Relaxed structures: CoPd

In CoPd, the spins of the Co atoms were started parallel, alternating in sign from one plane of Co to the next, or absent. Indices refer to the conventional cell of the ordered crystal (Pmm2). On the hexagonal axes of the simpler crystal in which Co and Pd aren't told apart, (010) is of the type {0001}. The atoms, the lattice and the sizes of the moments relaxed in each state.

CoPd (Pmm2), spins ferromagnetic, relaxed in PBEsol (VASP):
{"group": "Pmm2", "cell": {"a": 2.64, "b": 4.241, "c": 9.063}, "sites": [["Co", "1a", 0, 0, 0.8413], ["Co", "1b", 0, 0.5, 0.1598], ["Co", "1b", 0, 0.5, 0.6742], ["Co", "1c", 0.5, 0, 0.0745], ["Pd", "1a", 0, 0, 0.3167], ["Pd", "1c", 0.5, 0, 0.5975], ["Pd", "1d", 0.5, 0.5, 0.42], ["Pd", "1d", 0.5, 0.5, 0.9161]]}

CoPd (Pmm2), spins alternating (010) planes, relaxed in PBEsol (VASP):
{"group": "Pmm2", "cell": {"a": 2.619, "b": 4.31, "c": 9.014}, "sites": [["Co", "1a", 0, 0, 0.1526], ["Co", "1b", 0, 0.5, 0.3289], ["Co", "1b", 0, 0.5, 0.8375], ["Co", "1c", 0.5, 0, 0.9291], ["Pd", "1a", 0, 0, 0.6853], ["Pd", "1c", 0.5, 0, 0.4017], ["Pd", "1d", 0.5, 0.5, 0.0848], ["Pd", "1d", 0.5, 0.5, 0.5801]]}

CoPd (Pmm2), no spin, relaxed in PBEsol (VASP):
{"group": "Pmm2", "cell": {"a": 2.616, "b": 4.242, "c": 8.925}, "sites": [["Co", "1a", 0, 0, 0.8473], ["Co", "1b", 0, 0.5, 0.1567], ["Co", "1b", 0, 0.5, 0.6729], ["Co", "1c", 0.5, 0, 0.0729], ["Pd", "1a", 0, 0, 0.3141], ["Pd", "1c", 0.5, 0, 0.6026], ["Pd", "1d", 0.5, 0.5, 0.4201], ["Pd", "1d", 0.5, 0.5, 0.9135]]}
